Relaxed structures: Zn3V2O8

In Zn3V2O8, one V atom in 4 was replaced by Fe or Te. All runs used one cell of 26 atoms, in which the atoms and the lattice relaxed.

Zn3V2O8 (Cmce), relaxed in WC (SIESTA):
{"group": "Cmce", "cell": {"a": 6.058, "b": 11.487, "c": 8.27}, "sites": [["O", "8f", 0, 0.0019, 0.7545], ["O", "8f", 0, 0.2489, 0.2686], ["O", "16g", 0.2302, 0.1191, 0.4975], ["V", "8f", 0, 0.1217, 0.3794], ["Zn", "4a", 0, 0, 0], ["Zn", "8e", 0.25, 0.136, 0.75]]}

Fe substituting for V in Zn3V2O8 (Cmce), 1 in 4, spin-polarized, relaxed in HSE06 (our DFT code):
26
Lattice="-6.1168 0 0 -3.0584 5.7797 -0.0353 0 0.0507 -8.2362" pbc="T T T"
O -7.471 4.455 -8.224
O -4.763 4.455 -8.224
V -6.117 4.419 -7.252
O -6.117 2.943 -6.386
O -3.058 5.818 -6.271
Zn -4.591 1.629 -6.189
Zn -1.525 1.629 -6.189
O -3.058 0.065 -6.1
O -3.058 2.93 -5.996
V -3.058 4.421 -5.163
O -7.806 4.453 -4.197
O -4.427 4.453 -4.197
Zn -6.117 5.719 -4.153
O -4.779 1.427 -4.074
O -1.337 1.427 -4.074
Fe -6.117 1.442 -3.106
O -6.117 2.927 -2.304
O -6.117 5.786 -2.159
Zn -7.681 4.229 -2.094
Zn -4.552 4.229 -2.094
O -3.058 5.703 -2.029
O -3.058 2.857 -1.879
V -3.058 1.399 -1.008
Zn -6.117 0.023 -0.023
O -4.425 1.355 -0.032
O -1.691 1.355 -0.032

Fe substituting for V in Zn3V2O8 (Cmce), 1 in 4, spin-polarized, relaxed in PBEsol (our DFT code):
26
Lattice="-6.0411 0 0 -3.0206 5.7687 -0.0331 0 0.0478 -8.2026" pbc="T T T"
O -7.414 4.44 -8.207
O -4.668 4.44 -8.207
V -6.041 4.405 -7.224
O -6.041 2.931 -6.335
O -6.041 0.047 -6.204
Zn -4.537 1.615 -6.154
Zn -1.504 1.615 -6.154
O -3.021 0.068 -6.083
O -3.021 2.915 -5.993
V -3.021 4.406 -5.133
O -7.675 4.43 -4.16
O -4.407 4.43 -4.16
O -4.67 1.407 -4.075
O -1.371 1.407 -4.075
Zn -6.041 5.755 -4.126
Fe -6.041 1.447 -3.116
O -6.041 2.922 -2.273
Zn -7.578 4.223 -2.088
Zn -4.504 4.223 -2.088
O -6.041 5.764 -2.132
O -3.021 5.699 -2.038
O -3.021 2.861 -1.895
V -3.021 1.403 -0.994
Zn -6.041 0.019 -0.025
O -4.405 1.36 -0.011
O -1.636 1.36 -0.011

Fe substituting for V in Zn3V2O8 (Cmce), 1 in 4, spin-polarized, relaxed in r2SCAN (our DFT code):
26
Lattice="-6.0517 0 0 -3.0258 5.7799 -0.0363 0 0.0523 -8.2092" pbc="T T T"
O -7.424 4.453 -8.216
O -4.68 4.453 -8.216
V -6.052 4.416 -7.233
O -6.052 2.944 -6.345
O -6.052 0.047 -6.207
Zn -4.546 1.622 -6.157
Zn -1.505 1.622 -6.157
O -3.026 0.069 -6.088
O -3.026 2.924 -5.999
V -3.026 4.415 -5.141
O -7.693 4.445 -4.169
O -4.411 4.445 -4.169
O -4.689 1.422 -4.077
O -1.362 1.422 -4.077
Zn -6.052 5.77 -4.133
Fe -6.052 1.438 -3.104
O -6.052 2.929 -2.284
Zn -7.589 4.226 -2.095
Zn -4.514 4.226 -2.095
O -6.052 5.781 -2.138
O -3.026 5.708 -2.041
O -3.026 2.866 -1.895
V -3.026 1.409 -0.997
Zn -6.052 0.013 -0.021
O -4.41 1.363 -0.016
O -1.642 1.363 -0.016

Fe substituting for V in Zn3V2O8 (Cmce), 1 in 4, spin-polarized, relaxed in WC (SIESTA):
26
Lattice="-6.0601 0 0 -3.03 5.7507 -0.0331 0 0.0474 -8.2403" pbc="T T T"
O -7.445 4.413 -8.233
O -4.675 4.413 -8.233
V -6.06 4.396 -7.254
O -6.06 2.935 -6.335
O -6.06 0.07 -6.228
Zn -4.548 1.613 -6.187
Zn -1.512 1.613 -6.187
O -3.03 0.092 -6.115
O -3.03 2.926 -6.053
V -3.03 4.399 -5.156
O -7.692 4.401 -4.187
O -4.429 4.401 -4.187
O -4.677 1.413 -4.09
O -1.383 1.413 -4.09
Zn -6.06 5.733 -4.147
Fe -6.06 1.441 -3.132
O -6.06 2.885 -2.23
Zn -7.603 4.21 -2.095
Zn -4.518 4.21 -2.095
O -6.06 5.716 -2.139
O -3.03 5.666 -2.042
O -3.03 2.835 -1.94
V -3.03 1.393 -1.005
Zn -6.06 0.024 -0.025
O -4.423 1.37 -0.024
O -1.637 1.37 -0.024

Te substituting for V in Zn3V2O8 (Cmce), 1 in 4, spin-polarized, relaxed in HSE06 (our DFT code):
26
Lattice="-6.1515 0 0 -3.0758 5.9053 -0.0657 0 0.0945 -8.3489" pbc="T T T"
O -7.511 4.57 -8.348
O -4.792 4.57 -8.348
Zn -3.076 5.863 -8.298
V -6.152 4.536 -7.368
O -6.152 3.049 -6.504
Zn -4.598 1.751 -6.345
Zn -1.553 1.751 -6.345
O -6.152 5.948 -6.3
O -3.076 5.963 -6.334
O -3.076 3.084 -6.117
V -3.076 4.56 -5.249
O -4.657 1.558 -4.294
O -1.495 1.558 -4.294
Zn -3.076 0.084 -4.199
O -7.882 4.666 -4.248
O -4.421 4.666 -4.248
Te -6.152 1.424 -3.2
O -6.152 3.125 -2.415
O -3.076 0.068 -2.141
Zn -7.721 4.282 -2.106
Zn -4.582 4.282 -2.106
O -3.076 2.866 -1.868
O -3.076 5.624 -1.912
V -3.076 1.408 -0.989
O -4.46 1.346 -0.026
O -1.691 1.346 -0.026

Te substituting for V in Zn3V2O8 (Cmce), 1 in 4, spin-polarized, relaxed in PBEsol (our DFT code):
26
Lattice="-6.0953 0 0 -3.0477 5.8526 -0.0645 0 0.092 -8.3505" pbc="T T T"
O -7.473 4.519 -8.36
O -4.718 4.519 -8.36
Zn -3.048 5.821 -8.302
V -6.095 4.486 -7.374
O -6.095 3.001 -6.485
O -6.095 0.081 -6.265
Zn -4.55 1.709 -6.35
Zn -1.545 1.709 -6.35
O -6.095 5.91 -6.304
O -3.048 3.054 -6.148
V -3.048 4.518 -5.245
O -4.548 1.586 -4.312
O -1.547 1.586 -4.312
Zn -3.048 0.085 -4.198
O -7.783 4.628 -4.228
O -4.408 4.628 -4.228
Te -6.095 1.384 -3.239
O -6.095 3.059 -2.347
O -3.048 0.033 -2.14
Zn -7.645 4.249 -2.106
Zn -4.546 4.249 -2.106
O -3.048 2.853 -1.888
O -3.048 5.599 -1.91
V -3.048 1.392 -0.988
O -4.445 1.334 -0.014
O -1.65 1.334 -0.014

Te substituting for V in Zn3V2O8 (Cmce), 1 in 4, spin-polarized, relaxed in r2SCAN (our DFT code):
26
Lattice="-6.0994 0 0 -3.0497 5.8896 -0.0648 0 0.093 -8.3473" pbc="T T T"
O -7.472 4.547 -8.352
O -4.726 4.547 -8.352
Zn -3.05 5.858 -8.299
V -6.099 4.514 -7.364
O -6.099 3.027 -6.478
O 0 0.071 -6.266
Zn -4.556 1.724 -6.345
Zn -1.543 1.724 -6.345
O -6.099 5.949 -6.301
O -3.05 3.068 -6.141
V -3.05 4.541 -5.248
O -4.587 1.572 -4.303
O -1.513 1.572 -4.303
Zn -3.05 0.073 -4.199
O -7.789 4.649 -4.236
O -4.41 4.649 -4.236
Te -6.099 1.427 -3.208
O -6.099 3.12 -2.384
O -3.05 0.052 -2.14
Zn -7.654 4.282 -2.104
Zn -4.545 4.282 -2.104
O -3.05 2.866 -1.889
O -3.05 5.61 -1.907
V -3.05 1.407 -0.989
O -4.45 1.345 -0.018
O -1.649 1.345 -0.018

Te substituting for V in Zn3V2O8 (Cmce), 1 in 4, spin-polarized, relaxed in r2SCAN+rVV10 (our DFT code):
26
Lattice="-6.0701 0 0 -3.035 5.8467 -0.0638 0 0.0912 -8.3298" pbc="T T T"
O -7.446 4.506 -8.334
O -4.694 4.506 -8.334
Zn -3.035 5.82 -8.28
V -6.07 4.478 -7.35
O -6.07 3.005 -6.448
Zn -4.532 1.704 -6.332
Zn -1.538 1.704 -6.332
O -6.07 5.914 -6.293
O -6.07 0.083 -6.243
O -3.035 3.055 -6.151
V -3.035 4.506 -5.234
O -4.54 1.585 -4.291
O -1.53 1.585 -4.291
Zn -3.035 0.08 -4.19
O -7.742 4.607 -4.224
O -4.399 4.607 -4.224
Te -6.07 1.397 -3.218
O -6.07 3.056 -2.337
O -3.035 0.032 -2.131
Zn -7.612 4.249 -2.101
Zn -4.528 4.249 -2.101
O -3.035 2.845 -1.902
O -3.035 5.586 -1.905
V -3.035 1.397 -0.99
O -4.437 1.341 -0.023
O -1.633 1.341 -0.023
